Relaxed structures: IrRh4Al5

Films of IrRh4Al5 were cut with (110) or (101) faces. Each has the bulk's composition, and bare surfaces. Indices refer to the conventional cell of the ordered crystal (P4/mmm). On the cubic axes of the simpler crystal in which Rh and Ir aren't told apart, (110) is of the type {110} and (101) is of the type {510}. The in-plane lattice was held at the bulk's, and all atoms relaxed.

The (110) surface of IrRh4Al5 (P4/mmm), 8.4 Å film, relaxed in r2SCAN:
40
Lattice="14.9134 0 0 0 4.2132 0 0 0 19.309" pbc="T T F"
Al 1.449 0 6.387
Al 4.446 0 6.45
Al 10.468 0 6.45
Al 13.464 0 6.387
Al 7.457 0 6.474
Ir 0 2.107 6.585
Rh 2.967 2.107 6.574
Rh 5.958 2.107 6.586
Rh 8.956 2.107 6.586
Rh 11.947 2.107 6.574
Ir 0 0 8.646
Rh 2.984 0 8.629
Rh 5.962 0 8.638
Rh 8.952 0 8.638
Rh 11.929 0 8.629
Al 1.5 2.107 8.581
Al 4.459 2.107 8.578
Al 7.457 2.107 8.582
Al 10.455 2.107 8.578
Al 13.414 2.107 8.581
Al 1.5 0 10.728
Al 4.459 0 10.731
Al 7.457 0 10.727
Al 10.455 0 10.731
Al 13.414 0 10.728
Ir 0 2.107 10.663
Rh 2.984 2.107 10.68
Rh 5.962 2.107 10.671
Rh 8.952 2.107 10.671
Rh 11.929 2.107 10.68
Ir 0 0 12.724
Rh 2.967 0 12.735
Rh 5.958 0 12.723
Rh 8.956 0 12.723
Rh 11.947 0 12.735
Al 7.457 2.107 12.835
Al 1.449 2.107 12.922
Al 4.446 2.107 12.859
Al 10.468 2.107 12.859
Al 13.464 2.107 12.922

The (110) surface of IrRh4Al5 (P4/mmm), 8.4 Å film, relaxed in PBEsol:
40
Lattice="14.8848 0 0 0 4.206 0 0 0 19.309" pbc="T T F"
Al 1.456 0 6.38
Al 4.445 0 6.436
Al 10.44 0 6.436
Al 13.429 0 6.38
Al 7.442 0 6.456
Ir 0 2.103 6.595
Rh 2.963 2.103 6.586
Rh 5.947 2.103 6.597
Rh 8.937 2.103 6.597
Rh 11.921 2.103 6.586
Ir 0 0 8.643
Rh 2.981 0 8.626
Rh 5.952 0 8.635
Rh 8.933 0 8.635
Rh 11.904 0 8.626
Al 1.501 2.103 8.591
Al 4.454 2.103 8.588
Al 7.442 2.103 8.592
Al 10.431 2.103 8.588
Al 13.384 2.103 8.591
Al 1.501 0 10.718
Al 4.454 0 10.721
Al 7.442 0 10.717
Al 10.431 0 10.721
Al 13.384 0 10.718
Ir 0 2.103 10.666
Rh 2.981 2.103 10.683
Rh 5.952 2.103 10.674
Rh 8.933 2.103 10.674
Rh 11.904 2.103 10.683
Ir 0 0 12.714
Rh 2.963 0 12.723
Rh 5.947 0 12.712
Rh 8.937 0 12.712
Rh 11.921 0 12.723
Al 1.456 2.103 12.929
Al 4.445 2.103 12.873
Al 7.442 2.103 12.853
Al 10.44 2.103 12.873
Al 13.429 2.103 12.929

The (101) surface of IrRh4Al5 (P4/mmm), 11.7 Å film, relaxed in r2SCAN:
40
Lattice="15.208 0 0 0 2.9792 0 0 0 24.0838" pbc="T T F"
Al 0.991 1.49 6.582
Rh 8.836 0 6.656
Rh 11.745 0 7.22
Al 4.123 1.49 7.195
Al 7.154 1.49 7.578
Ir 14.631 0 7.693
Rh 2.405 0 8.124
Al 10.025 1.49 8.204
Rh 5.34 0 8.743
Al 12.855 1.49 8.795
Al 0.562 1.49 9.377
Rh 8.204 0 9.463
Al 3.54 1.49 9.97
Rh 11.093 0 10.07
Ir 14.027 0 10.599
Al 6.467 1.49 10.572
Rh 1.779 0 11.091
Al 9.359 1.49 11.192
Rh 4.697 0 11.712
Al 12.266 1.49 11.767
Al 0.023 1.49 12.317
Rh 7.592 0 12.371
Al 2.93 1.49 12.892
Rh 10.51 0 12.993
Ir 13.47 0 13.485
Al 5.822 1.49 13.512
Rh 1.196 0 14.013
Al 8.749 1.49 14.113
Rh 4.085 0 14.621
Al 11.727 1.49 14.707
Rh 6.949 0 15.341
Al 14.641 1.49 15.289
Al 2.264 1.49 15.879
Rh 9.884 0 15.96
Ir 12.866 0 16.39
Al 5.135 1.49 16.505
Rh 0.544 0 16.864
Al 8.165 1.49 16.889
Rh 3.453 0 17.428
Al 11.298 1.49 17.502

The (101) surface of IrRh4Al5 (P4/mmm), 11.7 Å film, relaxed in PBEsol:
40
Lattice="15.179 0 0 0 2.9741 0 0 0 24.0838" pbc="T T F"
Al 0.998 1.487 6.581
Rh 8.833 0 6.664
Rh 11.727 0 7.225
Al 4.122 1.487 7.173
Al 7.134 1.487 7.572
Ir 14.6 0 7.699
Rh 2.401 0 8.138
Al 10.009 1.487 8.215
Rh 5.33 0 8.75
Al 12.83 1.487 8.802
Al 0.569 1.487 9.38
Rh 8.185 0 9.462
Al 3.537 1.487 9.97
Rh 11.071 0 10.076
Ir 14.002 0 10.602
Al 6.452 1.487 10.571
Rh 1.779 0 11.096
Al 9.337 1.487 11.19
Rh 4.688 0 11.717
Al 12.239 1.487 11.768
Al 0.026 1.487 12.316
Rh 7.577 0 12.367
Al 2.928 1.487 12.894
Rh 10.487 0 12.988
Ir 13.442 0 13.482
Al 5.813 1.487 13.513
Rh 1.194 0 14.008
Al 8.728 1.487 14.114
Rh 4.08 0 14.622
Al 11.696 1.487 14.704
Rh 6.935 0 15.334
Al 14.614 1.487 15.282
Rh 9.864 0 15.946
Al 2.256 1.487 15.869
Ir 12.845 0 16.385
Al 5.131 1.487 16.512
Rh 0.539 0 16.858
Al 8.143 1.487 16.911
Rh 3.432 0 17.42
Al 11.268 1.487 17.503
